Relaxed structures: WS2

One point defect at a time was put into strained WS2: S vacancy; W vacancy. The perfect cell has 24 atoms. Its lattice was held, and the atoms relaxed.

A neutral S vacancy in WS2 (P63/mmc), under +2.4% of biaxial strain in the (0001) plane, 24-atom cell, relaxed in PBE+D3(BJ) (VASP):
{"group": "P3m1", "cell": {"a": 6.457, "c": 12.04}, "sites": [["S", "1a", 0, 0, 0.8779], ["S", "1c", "2/3", "1/3", 0.1221], ["S", "1c", "2/3", "1/3", 0.3793], ["S", "3d", 0.0062, 0.5031, 0.877], ["S", "3d", 0.1664, 0.3328, 0.3794], ["S", "3d", 0.1667, 0.3334, 0.122], ["S", "3d", 0.5011, 0.0022, 0.6214], ["W", "1a", 0, 0, 0.2506], ["W", "1c", "2/3", "1/3", 0.7497], ["W", "3d", 0, 0.5, 0.2508], ["W", "3d", 0.163, 0.326, 0.7491]]}

A neutral W vacancy in WS2 (P63/mmc), under +2.4% of biaxial strain in the (0001) plane, 24-atom cell, spin-polarized, relaxed in PBE+D3(BJ) (VASP):
{"group": "P-6m2", "cell": {"a": 6.457, "c": 12.04}, "sites": [["S", "2g", 0, 0, 0.3714], ["S", "2i", "2/3", "1/3", 0.1247], ["S", "6n", 0.1704, 0.3408, 0.1284], ["S", "6n", 0.5, 0, 0.3713], ["W", "1f", "2/3", "1/3", 0.5], ["W", "3j", 0.015, 0.5075, 0], ["W", "3k", 0.1667, 0.3334, 0.5]]}
